Relaxed structures: AlB2P3

In AlB2P3, one Al atom in 8 was replaced by Ga or Ge. All runs used one cell of 48 atoms, in which the atoms and the lattice relaxed.

AlB2P3 (Pmm2), relaxed in r2SCANh (our DFT code):
{"group": "Pmm2", "cell": {"a": 3.387, "b": 10.301, "c": 4.943}, "sites": [["Al", "2g", 0, 0.3242, 0.0021], ["B", "1a", 0, 0, 0.9874], ["B", "1d", 0.5, 0.5, 0.5078], ["B", "2h", 0.5, 0.1524, 0.4955], ["P", "1b", 0, 0.5, 0.7222], ["P", "1c", 0.5, 0, 0.2266], ["P", "2g", 0, 0.1449, 0.7247], ["P", "2h", 0.5, 0.3279, 0.3056]]}

AlB2P3 (Pmm2), relaxed in HSE06 (our DFT code):
{"group": "Pmm2", "cell": {"a": 3.381, "b": 10.288, "c": 4.94}, "sites": [["Al", "2g", 0, 0.324, 0.0019], ["B", "1a", 0, 0, 0.9878], ["B", "1d", 0.5, 0.5, 0.5077], ["B", "2h", 0.5, 0.1521, 0.4955], ["P", "1b", 0, 0.5, 0.7216], ["P", "1c", 0.5, 0, 0.2264], ["P", "2g", 0, 0.1445, 0.7241], ["P", "2h", 0.5, 0.3277, 0.3068]]}

Ga substituting for Al in AlB2P3 (Pmm2), 1 in 8, relaxed in r2SCAN (our DFT code):
48
Lattice="-6.7816 0.0005 -4.9422 6.7816 0.0005 -4.9422 0 -10.3219 0.0011" pbc="T T T"
Al 0 -6.98 -9.875
P -1.695 -6.937 -8.374
P 1.695 -6.937 -8.374
P -1.699 -3.384 -8.388
P 1.699 -3.384 -8.388
B -1.697 -8.748 -7.435
B 1.697 -8.748 -7.435
B -1.694 -5.155 -7.383
B 1.694 -5.155 -7.383
B -1.692 -1.579 -7.441
B 1.692 -1.579 -7.441
P -3.389 -8.825 -6.297
P 0 -8.826 -6.301
P 3.389 -8.825 -6.297
P -3.388 -5.158 -6.317
P 0 -5.16 -6.322
P 3.388 -5.158 -6.317
P -3.387 -1.495 -6.301
P 0 -1.493 -6.303
P 3.387 -1.495 -6.301
B 0 -10.32 -5.001
B -3.388 0 -5.001
B 3.388 0 -5.001
Al -3.388 -6.971 -4.933
Al 0 -6.972 -4.935
Al 3.388 -6.971 -4.933
Al -3.381 -3.346 -4.933
Al 0 -3.346 -4.936
Al 3.381 -3.346 -4.933
P -1.695 -10.32 -3.819
P 1.695 -10.32 -3.819
P -5.086 -0.001 -3.825
P 5.086 -0.001 -3.825
P -1.693 -6.935 -3.429
P 1.693 -6.935 -3.429
P -1.689 -3.382 -3.425
P 1.689 -3.382 -3.425
B -1.695 -8.745 -2.489
B 1.695 -8.745 -2.489
B -1.693 -1.576 -2.485
B 1.693 -1.576 -2.485
B -1.691 -5.157 -2.425
B 1.691 -5.157 -2.425
P 0 -8.833 -1.356
P 0 -5.162 -1.364
P 0 -1.503 -1.347
B 0 -0.008 -0.059
Ga 0 -3.349 0

Ge substituting for Al in AlB2P3 (Pmm2), 1 in 8, relaxed in r2SCAN (our DFT code):
48
Lattice="-6.7651 0.0002 -4.8902 6.7651 0.0002 -4.8902 0 -10.4321 0.0004" pbc="T T T"
Al 0 -7.086 -9.761
P -1.699 -7.029 -8.282
P 1.699 -7.029 -8.282
P -1.712 -3.413 -8.306
P 1.712 -3.413 -8.306
B -1.694 -8.854 -7.36
B 1.694 -8.854 -7.36
B -1.679 -1.572 -7.379
B 1.679 -1.572 -7.379
B -1.675 -5.227 -7.332
B 1.675 -5.227 -7.332
P -3.363 -5.212 -6.255
P 0 -5.213 -6.257
P 3.363 -5.212 -6.255
P -3.377 -8.926 -6.226
P 0 -8.925 -6.233
P 3.377 -8.926 -6.226
P -3.373 -1.506 -6.238
P 0 -1.507 -6.238
P 3.373 -1.506 -6.238
B 0 0 -4.952
Al -3.363 -7.048 -4.884
Al 0 -7.048 -4.887
Al 3.363 -7.048 -4.884
Al -3.341 -3.379 -4.907
Al 0 -3.381 -4.888
Al 3.341 -3.379 -4.907
B -3.375 -0.002 -4.949
B 3.375 -0.002 -4.949
P -5.071 -10.428 -3.779
P 5.071 -10.428 -3.779
P -1.686 0 -3.773
P 1.686 0 -3.773
P -1.679 -7.011 -3.365
P 1.679 -7.011 -3.365
P -1.686 -3.407 -3.364
P 1.686 -3.407 -3.364
B -1.693 -8.853 -2.467
B 1.693 -8.853 -2.467
B -1.695 -1.581 -2.46
B 1.695 -1.581 -2.46
B -1.695 -5.203 -2.399
B 1.695 -5.203 -2.399
P 0 -8.94 -1.351
P 0 -5.236 -1.332
P 0 -1.479 -1.325
B 0 -10.429 -0.04
Ge 0 -3.381 -0.004

Ge substituting for Al in AlB2P3 (Pmm2), 1 in 8, relaxed in PBEsol (our DFT code):
48
Lattice="-6.72 0.0002 -4.8792 6.72 0.0002 -4.8792 0 -10.3882 0.0004" pbc="T T T"
Al 0 -7.067 -9.742
P -1.706 -3.396 -8.274
P 1.706 -3.396 -8.274
P -1.69 -7.003 -8.249
P 1.69 -7.003 -8.249
B -1.669 -1.562 -7.364
B 1.669 -1.562 -7.364
B -1.683 -8.823 -7.345
B 1.683 -8.823 -7.345
B -1.665 -5.203 -7.318
B 1.665 -5.203 -7.318
P -3.355 -8.899 -6.219
P 0 -8.898 -6.227
P 3.355 -8.899 -6.219
P -3.34 -5.191 -6.247
P 0 -5.19 -6.25
P 3.34 -5.191 -6.247
P -3.35 -1.488 -6.231
P 0 -1.491 -6.231
P 3.35 -1.488 -6.231
Al -3.337 -7.024 -4.877
Al 0 -7.024 -4.881
Al 3.337 -7.024 -4.877
Al -3.313 -3.359 -4.9
Al 0 -3.36 -4.881
Al 3.313 -3.359 -4.9
B -3.352 -0.003 -4.935
B 0 0 -4.939
B 3.352 -0.003 -4.935
P -5.036 -10.385 -3.776
P 5.036 -10.385 -3.776
P -1.674 0.001 -3.77
P 1.674 0.001 -3.77
P -1.666 -6.983 -3.34
P 1.666 -6.983 -3.34
P -1.673 -3.389 -3.337
P 1.673 -3.389 -3.337
B -1.683 -8.821 -2.463
B 1.683 -8.821 -2.463
B -1.681 -1.567 -2.454
B 1.681 -1.567 -2.454
B -1.682 -5.18 -2.39
B 1.682 -5.18 -2.39
P 0 -8.916 -1.358
P 0 -5.217 -1.331
P 0 -1.462 -1.328
B 0 -10.385 -0.037
Ge 0 -3.361 -0.007

Ge substituting for Al in AlB2P3 (Pmm2), 1 in 8, relaxed in LDA (CP2K):
48
Lattice="-6.6838 0.0003 -4.8421 6.6838 0.0003 -4.8421 0 -10.3064 0.0006" pbc="T T T"
Al 0 -7.006 -9.665
P -1.68 -6.945 -8.195
P 1.68 -6.945 -8.195
P -1.695 -3.372 -8.221
P 1.695 -3.372 -8.221
B -1.674 -8.748 -7.288
B 1.674 -8.748 -7.288
B -1.656 -5.162 -7.264
B 1.656 -5.162 -7.264
B -1.66 -1.555 -7.307
B 1.66 -1.555 -7.307
P -3.336 -8.823 -6.168
P 0 -8.822 -6.176
P 3.336 -8.823 -6.168
P -3.322 -5.15 -6.198
P 3.322 -5.15 -6.198
P 0 -5.149 -6.202
P -3.332 -1.481 -6.18
P 0 -1.485 -6.181
P 3.332 -1.481 -6.18
Al -3.295 -3.336 -4.862
Al 3.295 -3.336 -4.862
B -3.334 -0.003 -4.897
B 0 0 -4.901
B 3.334 -0.003 -4.897
Al -3.319 -6.965 -4.837
Al 0 -6.965 -4.842
Al 3.319 -6.965 -4.837
Al 0 -3.337 -4.843
P -5.009 -10.303 -3.744
P 5.009 -10.303 -3.744
P -1.665 0.001 -3.737
P 1.665 0.001 -3.737
P -1.657 -6.925 -3.324
P 1.657 -6.925 -3.324
P -1.664 -3.366 -3.322
P 1.664 -3.366 -3.322
B -1.673 -8.745 -2.442
B 1.673 -8.745 -2.442
B -1.673 -5.139 -2.372
B 1.673 -5.139 -2.372
B -1.672 -1.562 -2.433
B 1.672 -1.562 -2.433
P 0 -8.839 -1.343
P 0 -5.173 -1.319
P 0 -1.459 -1.313
B 0 -10.303 -0.036
Ge 0 -3.338 -0.002
